Relaxed structures: Mg3Zn18S9PTe11

A second P atom was put on Te sites at different distances from the first, in P-doped MgZn6S3Te4. All runs used one cell of 42 atoms, in which the atoms and the lattice relaxed.

Mg3Zn18S9PTe11 (Cm), relaxed in r2SCAN:
{"group": "Cm", "cell": {"a": 17.991, "b": 12.195, "c": 10.107, "beta": 111.98}, "sites": [["Mg", "2a", 0.1454, 0, 0.9311], ["Mg", "4b", 0.145, 0.3312, 0.9312], ["P", "2a", 0.4322, 0, 0.0249], ["S", "2a", 0.0054, 0, 0.7497], ["S", "2a", 0.1387, 0, 0.1746], ["S", "2a", 0.2132, 0.5, 0.8979], ["S", "4b", 0.0049, 0.3344, 0.7529], ["S", "4b", 0.1358, 0.3343, 0.1713], ["S", "4b", 0.2176, 0.1651, 0.9041], ["Te", "2a", 0.0734, 0.5, 0.4653], ["Te", "2a", 0.292, 0, 0.6158], ["Te", "2a", 0.3509, 0.5, 0.315], ["Te", "4b", 0.0746, 0.1682, 0.471], ["Te", "4b", 0.2897, 0.3325, 0.6113], ["Te", "4b", 0.3521, 0.1664, 0.3112], ["Te", "4b", 0.4304, 0.3308, 0.0264], ["Zn", "2a", 0.0622, 0.5, 0.1924], ["Zn", "2a", 0.2155, 0.5, 0.6687], ["Zn", "2a", 0.2686, 0, 0.3447], ["Zn", "2a", 0.3477, 0.5, 0.0537], ["Zn", "2a", 0.4427, 0, 0.8035], ["Zn", "2a", 0.4973, 0.5, 0.5138], ["Zn", "4b", 0.079, 0.167, 0.2116], ["Zn", "4b", 0.2172, 0.165, 0.6745], ["Zn", "4b", 0.2651, 0.3321, 0.3387], ["Zn", "4b", 0.3572, 0.1467, 0.0516], ["Zn", "4b", 0.4432, 0.3326, 0.7765], ["Zn", "4b", 0.4957, 0.1643, 0.5172]]}

Mg3Zn18S9PTe11 (Cm), relaxed in PBEsol:
{"group": "Cm", "cell": {"a": 17.888, "b": 12.099, "c": 10.041, "beta": 112.02}, "sites": [["Mg", "2a", 0.1454, 0, 0.9312], ["Mg", "4b", 0.1448, 0.3311, 0.9314], ["P", "2a", 0.4325, 0, 0.0246], ["S", "2a", 0.0049, 0, 0.7491], ["S", "2a", 0.1383, 0, 0.1753], ["S", "2a", 0.2137, 0.5, 0.898], ["S", "4b", 0.0042, 0.3347, 0.7522], ["S", "4b", 0.1353, 0.3345, 0.1721], ["S", "4b", 0.2186, 0.1653, 0.9049], ["Te", "2a", 0.0736, 0.5, 0.465], ["Te", "2a", 0.2921, 0, 0.6154], ["Te", "2a", 0.3509, 0.5, 0.3152], ["Te", "4b", 0.0748, 0.1683, 0.4713], ["Te", "4b", 0.2898, 0.3324, 0.611], ["Te", "4b", 0.3522, 0.1664, 0.3109], ["Te", "4b", 0.4304, 0.3308, 0.0263], ["Zn", "2a", 0.0626, 0.5, 0.1929], ["Zn", "2a", 0.2157, 0.5, 0.6688], ["Zn", "2a", 0.2684, 0, 0.3443], ["Zn", "2a", 0.3479, 0.5, 0.054], ["Zn", "2a", 0.4427, 0, 0.8025], ["Zn", "2a", 0.4971, 0.5, 0.5135], ["Zn", "4b", 0.0788, 0.1669, 0.2119], ["Zn", "4b", 0.2173, 0.1649, 0.6748], ["Zn", "4b", 0.2649, 0.3319, 0.3384], ["Zn", "4b", 0.3574, 0.1468, 0.0518], ["Zn", "4b", 0.4431, 0.3327, 0.7762], ["Zn", "4b", 0.4955, 0.1642, 0.5168]]}

Mg3Zn18S9P2Te10 (Cm), close pair, relaxed in r2SCAN:
{"group": "Cm", "cell": {"a": 18.119, "b": 11.926, "c": 10.107, "beta": 112.53}, "sites": [["Mg", "2a", 0.1466, 0, 0.9363], ["Mg", "4b", 0.1433, 0.3302, 0.9267], ["P", "2a", 0.2929, 0, 0.6171], ["P", "2a", 0.432, 0, 0.0188], ["S", "2a", 0.0063, 0, 0.7519], ["S", "2a", 0.143, 0, 0.1816], ["S", "2a", 0.2133, 0.5, 0.8964], ["S", "4b", 0.003, 0.3364, 0.7513], ["S", "4b", 0.1364, 0.3339, 0.1686], ["S", "4b", 0.218, 0.1639, 0.8999], ["Te", "2a", 0.0739, 0.5, 0.4615], ["Te", "2a", 0.3517, 0.5, 0.3154], ["Te", "4b", 0.0785, 0.1674, 0.4739], ["Te", "4b", 0.2892, 0.329, 0.6118], ["Te", "4b", 0.3519, 0.1627, 0.3134], ["Te", "4b", 0.431, 0.3294, 0.027], ["Zn", "2a", 0.0623, 0.5, 0.186], ["Zn", "2a", 0.215, 0.5, 0.6677], ["Zn", "2a", 0.2693, 0, 0.3766], ["Zn", "2a", 0.3468, 0.5, 0.0535], ["Zn", "2a", 0.4253, 0, 0.7829], ["Zn", "2a", 0.4972, 0.5, 0.5154], ["Zn", "4b", 0.0797, 0.1656, 0.2126], ["Zn", "4b", 0.2245, 0.1444, 0.6735], ["Zn", "4b", 0.2648, 0.331, 0.3393], ["Zn", "4b", 0.3544, 0.1435, 0.0534], ["Zn", "4b", 0.4424, 0.3319, 0.775], ["Zn", "4b", 0.495, 0.1656, 0.518]]}

Mg3Zn18S9P2Te10 (Cm), close pair, relaxed in PBEsol:
{"group": "Cm", "cell": {"a": 18.031, "b": 11.815, "c": 10.047, "beta": 112.58}, "sites": [["Mg", "2a", 0.1466, 0, 0.9366], ["Mg", "4b", 0.1431, 0.3301, 0.9268], ["P", "2a", 0.2934, 0, 0.6168], ["P", "2a", 0.4327, 0, 0.0184], ["S", "2a", 0.006, 0, 0.7512], ["S", "2a", 0.1427, 0, 0.1824], ["S", "2a", 0.2139, 0.5, 0.8966], ["S", "4b", 0.0023, 0.3369, 0.7507], ["S", "4b", 0.136, 0.3341, 0.1694], ["S", "4b", 0.2189, 0.1641, 0.9002], ["Te", "2a", 0.074, 0.5, 0.4614], ["Te", "2a", 0.3518, 0.5, 0.3157], ["Te", "4b", 0.0789, 0.1677, 0.4744], ["Te", "4b", 0.2891, 0.3287, 0.6116], ["Te", "4b", 0.352, 0.1623, 0.3129], ["Te", "4b", 0.431, 0.3292, 0.0267], ["Zn", "2a", 0.0627, 0.5, 0.1872], ["Zn", "2a", 0.2151, 0.5, 0.6678], ["Zn", "2a", 0.2687, 0, 0.3756], ["Zn", "2a", 0.347, 0.5, 0.0541], ["Zn", "2a", 0.4259, 0, 0.7822], ["Zn", "2a", 0.4971, 0.5, 0.5151], ["Zn", "4b", 0.0793, 0.1656, 0.213], ["Zn", "4b", 0.2245, 0.1441, 0.6738], ["Zn", "4b", 0.2646, 0.3308, 0.3392], ["Zn", "4b", 0.3547, 0.1432, 0.0536], ["Zn", "4b", 0.4421, 0.3321, 0.7745], ["Zn", "4b", 0.4948, 0.1657, 0.5177]]}

Mg3Zn18S9P2Te10 (P1), middle pair, relaxed in r2SCAN:
42
Lattice="-3.8396 0.0006 9.3513 -9.0545 -5.9618 0.0255 9.0522 -5.9584 -0.0274" pbc="T T T"
Mg -2.905 -3.952 0.603
Mg -2.875 -7.958 0.69
Mg 6.175 -5.973 0.668
S 4.717 -7.938 0.921
S 4.742 -3.991 0.888
S -4.284 -5.949 1.011
Zn 0.282 -5.973 1.848
Zn 0.177 -1.991 2.1
Zn 0.394 -9.915 2.284
S -1.007 -7.954 2.327
S 8.032 -5.931 2.327
S -1.053 -3.993 2.288
Zn 3.723 -8.174 3.037
Zn 3.885 -3.994 3.034
Zn -5.329 -5.719 3.119
Te -6.73 -7.925 3.645
Te 2.304 -5.996 3.576
P -6.752 -3.961 3.643
Zn -1.755 -7.891 4.51
Zn -1.773 -4.006 4.496
Zn -10.849 -5.981 4.562
Te -3.442 -2.014 4.921
Te -3.401 -9.913 4.978
Te -3.451 -5.951 4.978
Zn -7.208 -3.964 5.904
Zn 1.686 -5.976 6.108
Zn -7.336 -7.947 6.192
Te 0.042 -7.984 6.418
Te -8.977 -5.917 6.406
Te 0.019 -3.98 6.424
Zn -4.467 -9.926 7.422
Zn -4.461 -2.011 7.367
Zn -4.245 -5.934 7.545
S 3.355 -5.969 7.722
S -5.688 -3.994 7.698
S -5.664 -7.92 7.778
Zn -1.011 -7.716 8.845
Zn -9.888 -5.932 8.851
Zn -1.027 -4.221 8.858
P -2.534 -5.969 9.112
Te -2.484 -2.008 9.096
Te -2.497 -9.899 9.151

Mg3Zn18S9P2Te10 (P1), middle pair, relaxed in PBEsol:
42
Lattice="-3.8254 0.0001 9.2936 -9.0132 -5.9055 0.0289 9.0111 -5.9023 -0.03" pbc="T T T"
Mg -2.889 -3.914 0.598
Mg -2.859 -7.883 0.685
Mg 6.15 -5.917 0.661
S 4.681 -7.863 0.911
S 4.705 -3.953 0.874
S -4.276 -5.895 1.01
Zn 0.279 -5.915 1.846
Zn 0.18 -1.972 2.09
S -1.012 -11.777 2.345
Zn 0.386 -9.824 2.27
S -0.995 -7.879 2.318
S -1.042 -3.958 2.28
Zn 3.707 -8.096 3.013
Zn 3.868 -3.958 3.01
Zn -5.305 -5.664 3.101
Te -6.7 -7.851 3.627
Te 2.29 -5.941 3.556
P -6.728 -3.922 3.624
Zn -1.745 -7.814 4.485
Zn -10.8 -5.927 4.54
Zn -1.763 -3.97 4.471
Te -3.389 -9.817 4.947
Te -3.444 -5.896 4.948
Te -3.434 -1.997 4.888
Zn -7.172 -3.923 5.874
Zn 1.678 -5.92 6.073
Zn -7.302 -7.873 6.156
Te 0.037 -7.916 6.382
Te -8.939 -5.855 6.369
Te 0.012 -3.942 6.388
Zn -4.435 -1.991 7.319
Zn -4.443 -9.834 7.372
Zn -4.23 -5.881 7.493
S -5.656 -3.96 7.644
S -5.631 -7.842 7.724
S 3.346 -5.914 7.666
Zn -1.012 -7.644 8.787
Zn -9.848 -5.875 8.796
Zn -1.029 -4.183 8.8
Te -2.476 -1.988 9.042
Te -2.493 -9.806 9.098
P -2.534 -5.914 9.059

Mg3Zn18S9P2Te10 (Cm), far pair, relaxed in r2SCAN:
{"group": "Cm", "cell": {"a": 18.122, "b": 11.91, "c": 10.115, "beta": 112.58}, "sites": [["Mg", "2a", 0.1431, 0, 0.9263], ["Mg", "4b", 0.1452, 0.3324, 0.9327], ["P", "2a", 0.3506, 0.5, 0.3143], ["P", "2a", 0.4337, 0, 0.0259], ["S", "2a", 0.0038, 0, 0.742], ["S", "2a", 0.139, 0, 0.1715], ["S", "2a", 0.2169, 0.5, 0.9046], ["S", "4b", 0.0051, 0.3339, 0.7537], ["S", "4b", 0.1391, 0.3364, 0.1734], ["S", "4b", 0.2183, 0.1654, 0.9033], ["Te", "2a", 0.0757, 0.5, 0.4676], ["Te", "2a", 0.2922, 0, 0.6148], ["Te", "4b", 0.0731, 0.1637, 0.4692], ["Te", "4b", 0.2891, 0.333, 0.6067], ["Te", "4b", 0.3519, 0.1693, 0.3112], ["Te", "4b", 0.4311, 0.3341, 0.0286], ["Zn", "2a", 0.0645, 0.5, 0.1918], ["Zn", "2a", 0.2175, 0.5, 0.6766], ["Zn", "2a", 0.2681, 0, 0.3426], ["Zn", "2a", 0.3484, 0.5, 0.0855], ["Zn", "2a", 0.4431, 0, 0.8038], ["Zn", "2a", 0.4772, 0.5, 0.4924], ["Zn", "4b", 0.0804, 0.1692, 0.2118], ["Zn", "4b", 0.2152, 0.1656, 0.6728], ["Zn", "4b", 0.2719, 0.3523, 0.3337], ["Zn", "4b", 0.3569, 0.1474, 0.0537], ["Zn", "4b", 0.4413, 0.3346, 0.7768], ["Zn", "4b", 0.4944, 0.1649, 0.5175]]}

Mg3Zn18S9P2Te10 (Cm), far pair, relaxed in PBEsol:
{"group": "Cm", "cell": {"a": 18.035, "b": 11.8, "c": 10.054, "beta": 112.62}, "sites": [["Mg", "2a", 0.1431, 0, 0.9264], ["Mg", "4b", 0.145, 0.3323, 0.9329], ["P", "2a", 0.3505, 0.5, 0.3142], ["P", "2a", 0.4342, 0, 0.0257], ["S", "2a", 0.0034, 0, 0.7411], ["S", "2a", 0.1387, 0, 0.1723], ["S", "2a", 0.2177, 0.5, 0.9047], ["S", "4b", 0.0045, 0.334, 0.753], ["S", "4b", 0.1387, 0.3364, 0.1744], ["S", "4b", 0.2194, 0.1655, 0.9041], ["Te", "2a", 0.0761, 0.5, 0.4674], ["Te", "2a", 0.2925, 0, 0.6145], ["Te", "4b", 0.0733, 0.1632, 0.4694], ["Te", "4b", 0.2891, 0.3327, 0.606], ["Te", "4b", 0.3521, 0.1696, 0.3109], ["Te", "4b", 0.4311, 0.3344, 0.0285], ["Zn", "2a", 0.0648, 0.5, 0.1927], ["Zn", "2a", 0.2177, 0.5, 0.6765], ["Zn", "2a", 0.268, 0, 0.3422], ["Zn", "2a", 0.3484, 0.5, 0.0851], ["Zn", "2a", 0.4431, 0, 0.8029], ["Zn", "2a", 0.4771, 0.5, 0.4926], ["Zn", "4b", 0.0801, 0.169, 0.2122], ["Zn", "4b", 0.2152, 0.1654, 0.6732], ["Zn", "4b", 0.2714, 0.352, 0.3336], ["Zn", "4b", 0.3572, 0.1474, 0.0541], ["Zn", "4b", 0.4411, 0.3346, 0.7765], ["Zn", "4b", 0.4943, 0.1649, 0.5171]]}
